Relaxed structures: Ir

One point defect at a time was put into pure Ir: Ir vacancy (site 1 of 2); Ir vacancy (site 2 of 2); N interstitial. The perfect cell has 27 atoms. Its lattice was held, and the atoms relaxed.

Ir (C2/m), relaxed in r2SCAN:
{"group": "C2/m", "cell": {"a": 4.711, "b": 2.72, "c": 6.851, "beta": 103.25}, "sites": [["Ir", "2a", 0, 0, 0], ["Ir", "4i", 0.2233, 0, 0.6694]]}

Ir (C2/m), relaxed in PBEsol:
{"group": "C2/m", "cell": {"a": 4.694, "b": 2.71, "c": 6.826, "beta": 103.25}, "sites": [["Ir", "2a", 0, 0, 0], ["Ir", "4i", 0.2233, 0, 0.669]]}

A neutral Ir vacancy (site 1 of 2) in Ir (C2/m), 27-atom cell, relaxed in r2SCAN:
{"group": "C2/m", "cell": {"a": 13.429, "b": 8.16, "c": 9.161, "beta": 130.0}, "sites": [["Ir", "4g", 0, 0.3264, 0], ["Ir", "4i", 0.0353, 0, 0.7474], ["Ir", "4i", 0.1316, 0.5, 0.5931], ["Ir", "4i", 0.1677, 0.5, 0.3332], ["Ir", "4i", 0.2055, 0.5, 0.0753], ["Ir", "8j", 0.0351, 0.3324, 0.7423], ["Ir", "8j", 0.1309, 0.1651, 0.5932], ["Ir", "8j", 0.164, 0.1635, 0.3269], ["Ir", "8j", 0.1998, 0.1638, 0.0726]]}

A neutral Ir vacancy (site 1 of 2) in Ir (C2/m), 27-atom cell, relaxed in PBEsol:
{"group": "C2/m", "cell": {"a": 13.38, "b": 8.13, "c": 9.128, "beta": 129.99}, "sites": [["Ir", "4g", 0, 0.3276, 0], ["Ir", "4i", 0.0353, 0, 0.747], ["Ir", "4i", 0.1314, 0.5, 0.5932], ["Ir", "4i", 0.1676, 0.5, 0.3333], ["Ir", "4i", 0.2055, 0.5, 0.0749], ["Ir", "8j", 0.0356, 0.3323, 0.7424], ["Ir", "8j", 0.1306, 0.1654, 0.593], ["Ir", "8j", 0.1645, 0.1641, 0.328], ["Ir", "8j", 0.2, 0.164, 0.0728]]}

A neutral Ir vacancy (site 2 of 2) in Ir (C2/m), 27-atom cell, relaxed in r2SCAN:
26
Lattice="-4.0799 -0.7852 -6.6683 -4.0799 0.7852 6.6683 -4.0799 7.0666 0" pbc="T T T"
Ir -4.08 -0.781 -6.65
Ir -6.812 2.354 -4.47
Ir -5.425 -0.002 -4.417
Ir -8.16 4.741 -4.421
Ir -5.423 1.552 -2.222
Ir -2.737 1.552 -2.222
Ir -6.805 3.942 -2.195
Ir -4.08 3.931 -2.212
Ir -5.448 6.277 -2.212
Ir -6.804 2.342 -0.014
Ir -4.08 2.325 -0.031
Ir -10.859 4.729 -0.012
Ir -8.16 4.739 -0.01
Ir -5.461 4.729 -0.012
Ir -9.494 7.044 -0.036
Ir -6.826 7.044 -0.036
Ir -4.08 0.798 2.203
Ir -8.16 3.132 2.224
Ir -5.427 3.139 2.198
Ir -9.543 5.506 2.232
Ir -6.777 5.506 2.232
Ir -6.815 0.783 2.252
Ir -4.08 2.353 4.456
Ir -5.435 4.727 4.473
Ir -6.792 7.062 4.456
Ir -5.436 3.127 6.654

A neutral Ir vacancy (site 2 of 2) in Ir (C2/m), 27-atom cell, relaxed in PBEsol:
26
Lattice="-4.0652 -0.7824 -6.6441 -4.0652 0.7824 6.6441 -4.0652 7.0412 0" pbc="T T T"
Ir -4.065 -0.779 -6.625
Ir -6.785 2.346 -4.451
Ir -5.406 -0.002 -4.405
Ir -8.13 4.722 -4.404
Ir -5.404 1.546 -2.215
Ir -2.727 1.546 -2.215
Ir -6.781 3.928 -2.19
Ir -4.065 3.916 -2.205
Ir -5.43 6.255 -2.205
Ir -6.778 2.336 -0.013
Ir -4.065 2.32 -0.028
Ir -10.823 4.71 -0.011
Ir -8.13 4.719 -0.012
Ir -5.438 4.71 -0.011
Ir -9.462 7.022 -0.033
Ir -6.799 7.022 -0.033
Ir -6.789 0.78 2.239
Ir -4.065 0.793 2.197
Ir -8.13 3.122 2.215
Ir -5.41 3.128 2.193
Ir -9.506 5.486 2.223
Ir -6.755 5.486 2.223
Ir -4.065 2.343 4.439
Ir -6.766 7.037 4.439
Ir -5.415 4.71 4.454
Ir -5.418 3.118 6.631

A neutral N interstitial in Ir (C2/m), 27-atom cell, relaxed in r2SCAN:
28
Lattice="-4.0799 -0.7852 -6.6683 -4.0799 0.7852 6.6683 -4.0799 7.0666 0" pbc="T T T"
Ir -5.429 -0.004 -4.497
Ir -6.818 2.357 -4.491
Ir -8.15 4.691 -4.502
Ir -5.429 1.717 -2.337
Ir -8.023 6.187 -2.306
Ir -2.699 1.573 -2.187
Ir -6.817 3.901 -2.181
Ir -4.042 3.901 -2.181
Ir -5.429 6.283 -2.187
N -5.429 0.002 -1.524
Ir -9.509 2.347 -0.008
Ir -6.785 2.334 0.002
Ir -4.074 2.334 0.002
Ir -10.864 4.706 0.008
Ir -8.154 4.706 0.008
Ir -5.429 4.703 -0.008
Ir -12.222 7.057 0.012
Ir -6.797 7.057 0.012
Ir -9.509 7.039 0.334
Ir -8.121 3.143 2.177
Ir -5.429 3.133 2.192
Ir -6.789 5.476 2.167
Ir -6.832 0.835 2.253
Ir -4.027 0.835 2.253
Ir -9.509 5.414 2.301
Ir -6.916 6.972 4.362
Ir -4.08 2.358 4.481
Ir -5.429 4.692 4.456

A neutral N interstitial in Ir (C2/m), 27-atom cell, relaxed in PBEsol:
28
Lattice="-4.0652 -0.7824 -6.6441 -4.0652 0.7824 6.6441 -4.0652 7.0412 0" pbc="T T T"
Ir -5.41 -0.004 -4.476
Ir -6.792 2.348 -4.475
Ir -8.121 4.673 -4.482
Ir -5.41 1.71 -2.328
Ir -7.996 6.166 -2.297
Ir -2.691 1.567 -2.183
Ir -6.79 3.888 -2.177
Ir -4.029 3.888 -2.177
Ir -5.41 6.26 -2.182
N -5.41 0.003 -1.514
Ir -6.76 2.326 0.001
Ir -4.06 2.326 0.001
Ir -10.825 4.689 0.006
Ir -8.125 4.689 0.006
Ir -5.41 4.686 -0.007
Ir -12.178 7.031 0.011
Ir -6.773 7.031 0.011
Ir -9.475 7.014 0.333
Ir -6.805 0.829 2.247
Ir -4.015 0.829 2.247
Ir -8.093 3.131 2.169
Ir -5.41 3.122 2.188
Ir -6.764 5.455 2.162
Ir -9.475 5.397 2.293
Ir -6.889 6.948 4.347
Ir -5.41 4.676 4.437
Ir -4.064 2.349 4.462
Ir -5.41 3.12 6.636
